Orthorhombic WMo2CoB3 from first principles

The starting structure is that of W3CoB3 (Cmcm), with the W on one of its sites replaced by Mo.

VASP relaxed the atoms and the lattice in PBE, with PBE PAW potentials (B, Co, Mo_pv, W_sv), a 520 eV cutoff, Gaussian smearing of 0.1 eV and 9×9×3 k-points along the computed cell's own vectors. The spins are collinear and spin–orbit coupling is left out, so no moment has an orbital part. An atom's moment is the part within a sphere round it, so the atoms' moments needn't add up to the cell's.

Computing times, on virtual CPUs of a shared Intel Xeon server
Method | k-points | Work | Runs | Total CPU time
PBE (VASP) | 9×9×3 | 1 cell of 14 atoms, relaxed | 6 | 5.2 h
A total includes any relaxation, mostly from another method's geometry, and further runs for band edges, spin states, other properties or references, whose cells and meshes can differ.

The PBE formation energy is against the pure elements, each relaxed by the same method, and has no fitted corrections. In a test on known compounds, such values lay typically 0.05 eV per atom from measured enthalpies, and over 0.18 in one case of ten. It doesn't show whether the crystal is stable against other compounds.

The crystal is orthorhombic (Cmcm). Its 14-atom cell in JSON:
{"lattice_angstrom": [[1.5864, -4.2317, 0.0], [1.5864, 4.2317, 0.0], [0.0, 0.0, 10.7724]], "species": ["B", "B", "B", "B", "B", "B", "Co", "Co", "Mo", "Mo", "Mo", "Mo", "W", "W"], "fractional": [[0.7925, 0.2075, 0.75], [0.2075, 0.7925, 0.25], [0.0859, 0.9141, 0.103], [0.9141, 0.0859, 0.897], [0.9141, 0.0859, 0.603], [0.0859, 0.9141, 0.397], [0.5, 0.5, 0.5], [0.5, 0.5, 0.0], [0.7879, 0.2121, 0.1075], [0.2121, 0.7879, 0.8925], [0.2121, 0.7879, 0.6075], [0.7879, 0.2121, 0.3925], [0.4992, 0.5008, 0.75], [0.5008, 0.4992, 0.25]]}

Spin moments in μB, in the same order of atoms:
PBE: 0.00 0.00 0.00 0.00 0.00 0.00 0.00 0.00 0.00 0.00 0.00 0.00 0.00 0.00

Net spin moment of the 14-atom cell: PBE gives 0.00 μB
Formation energy: PBE gives −0.488 eV/atom
Volume: PBE gives 10.33 Å³ per atom

In PBE the state given has no atom with a moment of 0.1 μB or more, and no gap or one of under 0.1 eV. Its spins started with sizes of 2.5 μB on Co. The crystal was first relaxed from a start with parallel spins, and two other patterns of signs were then tried at that geometry. Both ended with much the same moments as the first. An order that wasn't tried may lie lower. The relaxation kept the symmetry of the atoms and their starting spins. Any distortions of under 0.02 Å were then averaged out.